Relaxed structures: MnFeCo3Ni3

In MnFeCo3Ni3, every Fe atom was replaced by V, Ru, Pd or Pt. Each began in the structure of MnFeCo3Ni3, and the atoms and the lattice relaxed within its symmetry.

MnPtCo3Ni3 (Amm2), held on the lattice of MnFeCo3Ni3, spin-polarized, relaxed in PBEsol (VASP):
{"group": "Amm2", "cell": {"a": 3.503, "b": 6.945, "c": 6.959}, "sites": [["Co", "2b", 0.5, 0, 0.251], ["Co", "4d", 0, 0.2459, 0.2525], ["Mn", "2a", 0, 0, 0.5019], ["Ni", "2b", 0.5, 0, 0.744], ["Ni", "4e", 0.5, 0.2448, 0.4995], ["Pt", "2a", 0, 0, 0.9993]]}
